Relaxed structures: Al6P3AsSb2

One point defect at a time was put into Al6P3AsSb2: P-on-Al antisite (site 1 of 6); P-on-As antisite; Sb-on-As antisite. The perfect cell has 48 atoms. Its lattice was held, and the atoms relaxed.

Al6P3AsSb2 (P3m1), relaxed in HSE06 (VASP):
{"group": "P3m1", "cell": {"a": 4.042, "c": 20.019}, "sites": [["Al", "1a", 0, 0, 0.1803], ["Al", "1a", 0, 0, 0.4902], ["Al", "1a", 0, 0, 0.8306], ["Al", "1b", "1/3", "2/3", 0.0168], ["Al", "1b", "1/3", "2/3", 0.3351], ["Al", "1b", "1/3", "2/3", 0.6446], ["As", "1a", 0, 0, 0.0569], ["P", "1a", 0, 0, 0.3711], ["P", "1b", "1/3", "2/3", 0.216], ["P", "1b", "1/3", "2/3", 0.5259], ["Sb", "1a", 0, 0, 0.6984], ["Sb", "1b", "1/3", "2/3", 0.8839]]}

A neutral P-on-Al antisite (site 1 of 6) in Al6P3AsSb2 (P3m1), 48-atom cell, relaxed in HSE06 (VASP):
{"group": "P3m1", "cell": {"a": 8.085, "c": 20.019}, "sites": [["Al", "1a", 0, 0, 0.509], ["Al", "1a", 0, 0, 0.8186], ["Al", "1c", "2/3", "1/3", 0.3553], ["Al", "1c", "2/3", "1/3", 0.665], ["Al", "1c", "2/3", "1/3", 0.9825], ["Al", "3d", 0.1643, 0.3287, 0.3588], ["Al", "3d", 0.1662, 0.3324, 0.6646], ["Al", "3d", 0.1677, 0.3354, 0.9796], ["Al", "3d", 0.5002, 0.0003, 0.5114], ["Al", "3d", 0.5003, 0.0006, 0.818], ["Al", "3d", 0.5015, 0.003, 0.1722], ["As", "1a", 0, 0, 0.9422], ["As", "3d", 0.5009, 0.0019, 0.9413], ["P", "1a", 0, 0, 0.1607], ["P", "1a", 0, 0, 0.6287], ["P", "1c", "2/3", "1/3", 0.4744], ["P", "1c", "2/3", "1/3", 0.7836], ["P", "3d", 0.1666, 0.3332, 0.7837], ["P", "3d", 0.168, 0.336, 0.477], ["P", "3d", 0.5003, 0.0006, 0.6301], ["Sb", "1a", 0, 0, 0.3061], ["Sb", "1c", "2/3", "1/3", 0.116], ["Sb", "3d", 0.0037, 0.5019, 0.3039], ["Sb", "3d", 0.1685, 0.337, 0.1125]]}

A neutral P-on-Al antisite (site 1 of 6) in Al6P3AsSb2 (P3m1), 48-atom cell, relaxed in PBEsol (VASP):
{"group": "P3m1", "cell": {"a": 8.082, "c": 20.03}, "sites": [["Al", "1a", 0, 0, 0.5095], ["Al", "1a", 0, 0, 0.8185], ["Al", "1c", "2/3", "1/3", 0.356], ["Al", "1c", "2/3", "1/3", 0.6647], ["Al", "1c", "2/3", "1/3", 0.982], ["Al", "3d", 0.1641, 0.3283, 0.3587], ["Al", "3d", 0.1663, 0.3326, 0.6645], ["Al", "3d", 0.1677, 0.3355, 0.98], ["Al", "3d", 0.5002, 0.0005, 0.5113], ["Al", "3d", 0.5003, 0.0006, 0.8177], ["Al", "3d", 0.5018, 0.0036, 0.1723], ["As", "1a", 0, 0, 0.9424], ["As", "3d", 0.5008, 0.0017, 0.9411], ["P", "1a", 0, 0, 0.1622], ["P", "1a", 0, 0, 0.6289], ["P", "1c", "2/3", "1/3", 0.475], ["P", "1c", "2/3", "1/3", 0.7835], ["P", "3d", 0.1666, 0.3332, 0.7836], ["P", "3d", 0.1675, 0.3351, 0.477], ["P", "3d", 0.5002, 0.0005, 0.63], ["Sb", "1a", 0, 0, 0.3035], ["Sb", "1c", "2/3", "1/3", 0.1154], ["Sb", "3d", 0.0034, 0.5017, 0.3039], ["Sb", "3d", 0.1693, 0.3386, 0.1128]]}

A neutral P-on-Al antisite (site 1 of 6) in Al6P3AsSb2 (P3m1), 48-atom cell, relaxed in r2SCAN (VASP):
{"group": "P3m1", "cell": {"a": 8.09, "c": 20.062}, "sites": [["Al", "1a", 0, 0, 0.5094], ["Al", "1a", 0, 0, 0.8188], ["Al", "1c", "2/3", "1/3", 0.3557], ["Al", "1c", "2/3", "1/3", 0.6651], ["Al", "1c", "2/3", "1/3", 0.9821], ["Al", "3d", 0.1649, 0.3299, 0.3587], ["Al", "3d", 0.1663, 0.3326, 0.6647], ["Al", "3d", 0.1677, 0.3353, 0.9798], ["Al", "3d", 0.5001, 0.0002, 0.5115], ["Al", "3d", 0.5003, 0.0006, 0.8182], ["Al", "3d", 0.5016, 0.0032, 0.1719], ["As", "1a", 0, 0, 0.9423], ["As", "3d", 0.5008, 0.0017, 0.9413], ["P", "1a", 0, 0, 0.1617], ["P", "1a", 0, 0, 0.6288], ["P", "1c", "2/3", "1/3", 0.4745], ["P", "1c", "2/3", "1/3", 0.7836], ["P", "3d", 0.1666, 0.3332, 0.7837], ["P", "3d", 0.1678, 0.3356, 0.4767], ["P", "3d", 0.5003, 0.0006, 0.6299], ["Sb", "1a", 0, 0, 0.3061], ["Sb", "1c", "2/3", "1/3", 0.1156], ["Sb", "3d", 0.0029, 0.5015, 0.3035], ["Sb", "3d", 0.169, 0.338, 0.1126]]}

A neutral P-on-As antisite in Al6P3AsSb2 (P3m1), 48-atom cell, relaxed in HSE06 (VASP):
{"group": "P3m1", "cell": {"a": 8.085, "c": 20.019}, "sites": [["Al", "1a", 0, 0, 0.17], ["Al", "1a", 0, 0, 0.5098], ["Al", "1a", 0, 0, 0.8228], ["Al", "1c", "2/3", "1/3", 0.3551], ["Al", "1c", "2/3", "1/3", 0.6651], ["Al", "1c", "2/3", "1/3", 0.9828], ["Al", "3d", 0.0001, 0.5, 0.5101], ["Al", "3d", 0.0006, 0.5003, 0.1685], ["Al", "3d", 0.1632, 0.3264, 0.982], ["Al", "3d", 0.1663, 0.3326, 0.6656], ["Al", "3d", 0.167, 0.3341, 0.3553], ["Al", "3d", 0.5001, 0.0002, 0.8199], ["As", "3d", 0.0003, 0.5001, 0.9432], ["P", "1a", 0, 0, 0.629], ["P", "1a", 0, 0, 0.943], ["P", "1c", "2/3", "1/3", 0.474], ["P", "1c", "2/3", "1/3", 0.7841], ["P", "3d", 0.0003, 0.5001, 0.6293], ["P", "3d", 0.1661, 0.3322, 0.7849], ["P", "3d", 0.1668, 0.3335, 0.4741], ["Sb", "1a", 0, 0, 0.3021], ["Sb", "1c", "2/3", "1/3", 0.1157], ["Sb", "3d", 0.0001, 0.5, 0.301], ["Sb", "3d", 0.1659, 0.3318, 0.1152]]}

A neutral P-on-As antisite in Al6P3AsSb2 (P3m1), 48-atom cell, relaxed in PBEsol (VASP):
{"group": "P3m1", "cell": {"a": 8.082, "c": 20.03}, "sites": [["Al", "1a", 0, 0, 0.1704], ["Al", "1a", 0, 0, 0.5099], ["Al", "1a", 0, 0, 0.8225], ["Al", "1c", "2/3", "1/3", 0.3555], ["Al", "1c", "2/3", "1/3", 0.665], ["Al", "1c", "2/3", "1/3", 0.9826], ["Al", "3d", 0.0001, 0.5, 0.5103], ["Al", "3d", 0.0009, 0.5004, 0.1685], ["Al", "3d", 0.163, 0.326, 0.9817], ["Al", "3d", 0.1663, 0.3325, 0.6655], ["Al", "3d", 0.1672, 0.3344, 0.3559], ["Al", "3d", 0.5001, 0.0002, 0.8195], ["As", "3d", 0.0004, 0.5002, 0.9429], ["P", "1a", 0, 0, 0.6291], ["P", "1a", 0, 0, 0.9426], ["P", "1c", "2/3", "1/3", 0.4745], ["P", "1c", "2/3", "1/3", 0.784], ["P", "3d", 0.0003, 0.5002, 0.6295], ["P", "3d", 0.1661, 0.3321, 0.7848], ["P", "3d", 0.1668, 0.3336, 0.4746], ["Sb", "1a", 0, 0, 0.3024], ["Sb", "1c", "2/3", "1/3", 0.1154], ["Sb", "3d", 0, 0.5, 0.3009], ["Sb", "3d", 0.1657, 0.3314, 0.1147]]}

A neutral P-on-As antisite in Al6P3AsSb2 (P3m1), 48-atom cell, relaxed in r2SCAN (VASP):
{"group": "P3m1", "cell": {"a": 8.09, "c": 20.062}, "sites": [["Al", "1a", 0, 0, 0.3552], ["Al", "1a", 0, 0, 0.6653], ["Al", "1a", 0, 0, 0.9827], ["Al", "1b", "1/3", "2/3", 0.17], ["Al", "1b", "1/3", "2/3", 0.51], ["Al", "1b", "1/3", "2/3", 0.8228], ["Al", "3d", 0.0007, 0.5003, 0.6657], ["Al", "3d", 0.0069, 0.5034, 0.9819], ["Al", "3d", 0.3331, 0.1666, 0.82], ["Al", "3d", 0.3334, 0.1667, 0.5102], ["Al", "3d", 0.3339, 0.167, 0.1686], ["Al", "3d", 0.5004, 0.0007, 0.3555], ["As", "3d", 0.3336, 0.1668, 0.9431], ["P", "1a", 0, 0, 0.4739], ["P", "1a", 0, 0, 0.784], ["P", "1b", "1/3", "2/3", 0.6289], ["P", "1b", "1/3", "2/3", 0.9429], ["P", "3d", 0.0011, 0.5005, 0.7848], ["P", "3d", 0.3336, 0.1668, 0.6292], ["P", "3d", 0.5001, 0.0002, 0.474], ["Sb", "1a", 0, 0, 0.1156], ["Sb", "1b", "1/3", "2/3", 0.302], ["Sb", "3d", 0.0015, 0.5008, 0.115], ["Sb", "3d", 0.3334, 0.1667, 0.301]]}

A neutral Sb-on-As antisite in Al6P3AsSb2 (P3m1), 48-atom cell, relaxed in HSE06 (VASP):
{"group": "P3m1", "cell": {"a": 8.085, "c": 20.019}, "sites": [["Al", "1a", 0, 0, 0.168], ["Al", "1a", 0, 0, 0.5099], ["Al", "1a", 0, 0, 0.8128], ["Al", "1c", "2/3", "1/3", 0.3563], ["Al", "1c", "2/3", "1/3", 0.6645], ["Al", "1c", "2/3", "1/3", 0.9838], ["Al", "3d", 0.0006, 0.5003, 0.819], ["Al", "3d", 0.1658, 0.3315, 0.3556], ["Al", "3d", 0.1675, 0.335, 0.6635], ["Al", "3d", 0.1745, 0.349, 0.986], ["Al", "3d", 0.5001, 0.0002, 0.5092], ["Al", "3d", 0.5009, 0.0017, 0.1715], ["As", "3d", 0.5003, 0.0007, 0.9427], ["P", "1a", 0, 0, 0.6287], ["P", "1c", "2/3", "1/3", 0.4743], ["P", "1c", "2/3", "1/3", 0.7838], ["P", "3d", 0.1664, 0.3328, 0.474], ["P", "3d", 0.1679, 0.3357, 0.782], ["P", "3d", 0.5003, 0.0007, 0.6279], ["Sb", "1a", 0, 0, 0.3005], ["Sb", "1a", 0, 0, 0.9434], ["Sb", "1c", "2/3", "1/3", 0.1166], ["Sb", "3d", 0.1685, 0.337, 0.1181], ["Sb", "3d", 0.5001, 0.0002, 0.303]]}

A neutral Sb-on-As antisite in Al6P3AsSb2 (P3m1), 48-atom cell, relaxed in PBEsol (VASP):
{"group": "P3m1", "cell": {"a": 8.082, "c": 20.03}, "sites": [["Al", "1a", 0, 0, 0.1677], ["Al", "1a", 0, 0, 0.5103], ["Al", "1a", 0, 0, 0.8122], ["Al", "1c", "2/3", "1/3", 0.357], ["Al", "1c", "2/3", "1/3", 0.6644], ["Al", "1c", "2/3", "1/3", 0.9835], ["Al", "3d", 0.0006, 0.5003, 0.8185], ["Al", "3d", 0.1654, 0.3308, 0.3562], ["Al", "3d", 0.1675, 0.3351, 0.6633], ["Al", "3d", 0.1747, 0.3494, 0.9858], ["Al", "3d", 0.5001, 0.0002, 0.5094], ["Al", "3d", 0.5011, 0.0022, 0.1719], ["As", "3d", 0.5005, 0.001, 0.9422], ["P", "1a", 0, 0, 0.6291], ["P", "1c", "2/3", "1/3", 0.4749], ["P", "1c", "2/3", "1/3", 0.7837], ["P", "3d", 0.1663, 0.3327, 0.4746], ["P", "3d", 0.168, 0.3359, 0.7818], ["P", "3d", 0.5004, 0.0007, 0.6281], ["Sb", "1a", 0, 0, 0.3], ["Sb", "1a", 0, 0, 0.943], ["Sb", "1c", "2/3", "1/3", 0.1161], ["Sb", "3d", 0.1688, 0.3377, 0.1178], ["Sb", "3d", 0.5, 0, 0.3033]]}

A neutral Sb-on-As antisite in Al6P3AsSb2 (P3m1), 48-atom cell, relaxed in r2SCAN (VASP):
{"group": "P3m1", "cell": {"a": 8.09, "c": 20.062}, "sites": [["Al", "1a", 0, 0, 0.1683], ["Al", "1a", 0, 0, 0.5099], ["Al", "1a", 0, 0, 0.8128], ["Al", "1c", "2/3", "1/3", 0.3564], ["Al", "1c", "2/3", "1/3", 0.6647], ["Al", "1c", "2/3", "1/3", 0.9836], ["Al", "3d", 0.0007, 0.5004, 0.8191], ["Al", "3d", 0.1659, 0.3317, 0.3558], ["Al", "3d", 0.1675, 0.335, 0.6635], ["Al", "3d", 0.1746, 0.3492, 0.9859], ["Al", "3d", 0.5001, 0.0003, 0.5094], ["Al", "3d", 0.5008, 0.0017, 0.1715], ["As", "3d", 0.5003, 0.0006, 0.9426], ["P", "1a", 0, 0, 0.6285], ["P", "1c", "2/3", "1/3", 0.4742], ["P", "1c", "2/3", "1/3", 0.7838], ["P", "3d", 0.1665, 0.3329, 0.474], ["P", "3d", 0.1679, 0.3358, 0.7819], ["P", "3d", 0.5004, 0.0007, 0.6279], ["Sb", "1a", 0, 0, 0.3006], ["Sb", "1a", 0, 0, 0.9433], ["Sb", "1c", "2/3", "1/3", 0.1164], ["Sb", "3d", 0.1684, 0.3368, 0.118], ["Sb", "3d", 0.5001, 0.0002, 0.3029]]}
